Zr2AlPb (Pmn21)

Zr2AlPb was built from Zr2AlBi (Pmn21; itself made from HfSi by substitution) by replacing Bi by Pb.

VASP relaxed the cell in PBEsol, with PBE PAW potentials (Al, Zr_sv, Pb_d), a 450 eV cutoff, Gaussian smearing of 0.1 eV. A copy was also relaxed with the machine-learned potential MACE-MPA-0.

Computing times, on virtual CPUs of a shared server
Method | k-points | One run
PBEsol (VASP) | 10×6×7 | 6.1 min on 2 CPUs
r2SCAN (VASP) | 10×6×7 | 4.6 min on 6 CPUs
MACE-MPA-0 | n/a | under 1 s on 1 CPU
One run is the wall time to compute the 8-atom cell from scratch, at fixed geometry with those k-points, plus any analysis of its bands, orbitals and charges, which differs between methods.

The density of states is a broadened average over interpolated bands, and can be 20% or more from the value at the Fermi level itself.

data_Zr2AlPb
_symmetry_space_group_name_H-M 'Pmn21'
_symmetry_Int_Tables_number 31
_cell_length_a 4.033
_cell_length_b 7.53
_cell_length_c 5.682
_cell_angle_alpha 90
_cell_angle_beta 90
_cell_angle_gamma 90
loop_
_atom_site_label
_atom_site_fract_x
_atom_site_fract_y
_atom_site_fract_z
Al1 0 0.2023 0.8391
Zr1 0 0.0649 0.3791
Zr2 0 0.5806 0.1325
Pb1 0 0.7051 0.6492

Property | PBEsol | MACE-MPA-0
Formation energy (eV/atom) | −0.305 | −0.247
Volume per atom (Å³) | 21.57 | 22.34
Bulk modulus (GPa) | n/a | 97
Density of states at E_F (states/eV per atom) | 0.60 | n/a

It has no band gap in PBEsol, and the states at the Fermi level are mainly Zr d.

At 0 K, MACE-MPA-0 finds no imaginary vibration in a supercell of 32 atoms.